Relaxed structures: Fe8Co7Ni

In Fe8Co7Ni, one Co atom in 14 (site 1 of 4) was replaced by Ru or Ir. All runs used one cell of 32 atoms, in which the atoms and the lattice relaxed.

Fe8Co7Ni (Fmmm), spin-polarized, relaxed in r2SCAN:
{"group": "Fmmm", "cell": {"a": 8.027, "b": 8.038, "c": 11.349}, "sites": [["Co", "4b", 0, 0, 0.5], ["Co", "8e", 0.25, 0.25, 0], ["Co", "8f", 0.25, 0.25, 0.25], ["Co", "8i", 0, 0, 0.2483], ["Fe", "16m", 0, 0.2483, 0.3744], ["Fe", "16n", 0.2483, 0, 0.3744], ["Ni", "4a", 0, 0, 0]]}

Fe8Co7Ni (Fmmm), spin-polarized, relaxed in PBEsol:
{"group": "Fmmm", "cell": {"a": 7.922, "b": 7.923, "c": 11.199}, "sites": [["Co", "4b", 0, 0, 0.5], ["Co", "8e", 0.25, 0.25, 0], ["Co", "8f", 0.25, 0.25, 0.25], ["Co", "8i", 0, 0, 0.2477], ["Fe", "16m", 0, 0.2484, 0.3745], ["Fe", "16n", 0.2484, 0, 0.3745], ["Ni", "4a", 0, 0, 0]]}

Ru substituting for Co (site 1 of 4) in Fe8Co7Ni (Fmmm), 1 in 14, spin-polarized, relaxed in r2SCAN:
{"group": "C222", "cell": {"a": 8.066, "b": 11.382, "c": 8.069}, "sites": [["Co", "2a", 0, 0, 0], ["Co", "2b", 0, 0.5, 0], ["Co", "2c", 0, 0.5, 0.5], ["Co", "4g", 0, 0.251, 0], ["Co", "4h", 0, 0.2497, 0.5], ["Co", "4k", 0.25, 0.25, 0.2492], ["Co", "8l", 0.2492, 0.4985, 0.751], ["Fe", "8l", 0.0016, 0.3759, 0.2498], ["Fe", "8l", 0.0016, 0.1265, 0.2455], ["Fe", "8l", 0.2454, 0.3737, 0.4984], ["Fe", "8l", 0.2496, 0.3757, 0.0017], ["Ni", "4k", 0.25, 0.25, 0.7511], ["Ru", "2d", 0, 0, 0.5]]}

Ru substituting for Co (site 1 of 4) in Fe8Co7Ni (Fmmm), 1 in 14, spin-polarized, relaxed in PBEsol:
{"group": "C222", "cell": {"a": 7.956, "b": 11.238, "c": 7.962}, "sites": [["Co", "2a", 0, 0, 0], ["Co", "2b", 0, 0.5, 0], ["Co", "2c", 0, 0.5, 0.5], ["Co", "4g", 0, 0.2514, 0], ["Co", "4h", 0, 0.2487, 0.5], ["Co", "4k", 0.25, 0.25, 0.249], ["Co", "8l", 0.2498, 0.4978, 0.7504], ["Fe", "8l", 0.0014, 0.3759, 0.2501], ["Fe", "8l", 0.0017, 0.1269, 0.245], ["Fe", "8l", 0.2446, 0.3733, 0.4986], ["Fe", "8l", 0.2495, 0.3758, 0.0016], ["Ni", "4k", 0.25, 0.25, 0.7521], ["Ru", "2d", 0, 0, 0.5]]}

Ir substituting for Co (site 1 of 4) in Fe8Co7Ni (Fmmm), 1 in 14, spin-polarized, relaxed in r2SCAN:
{"group": "C222", "cell": {"a": 8.077, "b": 11.392, "c": 8.072}, "sites": [["Co", "2a", 0, 0, 0], ["Co", "2b", 0, 0.5, 0], ["Co", "2c", 0, 0.5, 0.5], ["Co", "4g", 0, 0.2512, 0], ["Co", "4h", 0, 0.2489, 0.5], ["Co", "4k", 0.25, 0.25, 0.2489], ["Co", "8l", 0.2498, 0.4984, 0.7504], ["Fe", "8l", 0.0015, 0.3761, 0.2497], ["Fe", "8l", 0.0016, 0.1273, 0.2439], ["Fe", "8l", 0.2436, 0.3729, 0.4985], ["Fe", "8l", 0.2495, 0.3759, 0.0016], ["Ir", "2d", 0, 0, 0.5], ["Ni", "4k", 0.25, 0.25, 0.7517]]}

Ir substituting for Co (site 1 of 4) in Fe8Co7Ni (Fmmm), 1 in 14, spin-polarized, relaxed in PBEsol:
{"group": "C222", "cell": {"a": 7.966, "b": 11.237, "c": 7.97}, "sites": [["Co", "2a", 0, 0, 0], ["Co", "2b", 0, 0.5, 0], ["Co", "2c", 0, 0.5, 0.5], ["Co", "4g", 0, 0.2518, 0], ["Co", "4h", 0, 0.2475, 0.5], ["Co", "4k", 0.25, 0.25, 0.2486], ["Co", "8l", 0.2494, 0.0024, 0.7497], ["Fe", "8l", 0.0014, 0.3761, 0.2505], ["Fe", "8l", 0.0018, 0.1278, 0.2433], ["Fe", "8l", 0.2423, 0.3721, 0.4989], ["Fe", "8l", 0.2493, 0.3762, 0.0021], ["Ir", "2d", 0, 0, 0.5], ["Ni", "4k", 0.25, 0.25, 0.7548]]}
